Crystal record: Ta5Ag3 (Cmm2)

Ta5Ag3 was modelled from W5Ag3 (Cmm2; itself made from W by substitution) by replacing W by Nb, then replacing Nb by Ta.

The geometry is from r2SCAN (our DFT code, 500 eV cutoff) under symmetry constraints. Values from the hybrid HSE06 (our DFT code), PBEsol (our DFT code) and the machine-learned potential PET-MAD-S 1.6 follow a separate relaxation.

Computing times, on virtual CPUs of a shared AMD EPYC server
Method | k-points | One run
r2SCAN (our DFT code) | 14×14×2 | 2.3 min on 1 CPU
r2SCAN (VASP) | 14×14×2 | not given
PBEsol (our DFT code) | 14×14×2 | 96 s on 1 CPU
rMS-RPBEl (VASP) | 14×14×2 | not given
r2SCAN+SOC (our DFT code) | 14×14×2 | 3.3 min on 2 CPUs
HSE06 (our DFT code) | 11×11×2 | 2 min on 6 CPUs
PET-MAD-S 1.6 | n/a | under 1 s on 1 CPU
One run is the wall time to compute the 8-atom cell from scratch, at fixed geometry with those k-points, plus any analysis of its bands, orbitals and charges, which differs between methods.

HSE06 tends to make a metal's bands too wide and its moments too large, so a GGA is often nearer to measurement. The density of states is a broadened average over interpolated bands, and can be 20% or more from the value at the Fermi level itself.

{"space_group": "Cmm2 (No. 35)", "abc_angstrom": [3.341, 4.514, 18.778], "angles": [90, 90, 90], "sites": [["Ag", "2a", 0, 0, 0.2493], ["Ag", "2b", 0, 0.5, 0.3739], ["Ag", "2b", 0, 0.5, 0.6255], ["Ta", "2a", 0, 0, 0.0006], ["Ta", "2b", 0, 0.5, 0.1234], ["Ta", "2a", 0, 0, 0.4987], ["Ta", "2a", 0, 0, 0.7531], ["Ta", "2b", 0, 0.5, 0.8756]]}

Property | r2SCAN | HSE06 | PBEsol | PET-MAD-S 1.6
Formation energy (eV/atom) | 0.180 | 0.183 | 0.145 | 0.155
Volume per atom (Å³) | 17.70 | 17.88 | 17.25 | 17.71
Bulk modulus (GPa) | n/a | n/a | n/a | 143
Density of states at E_F (states/eV per atom) | 0.84 | 0.65 | 0.87 | n/a

It has no band gap in r2SCAN, and the states at the Fermi level are mainly Ta d. It has none in HSE06 either.

At 0 K, PET-MAD-S 1.6 finds no imaginary vibration in a supercell of 32 atoms. In r2SCAN it is unstable against its elements.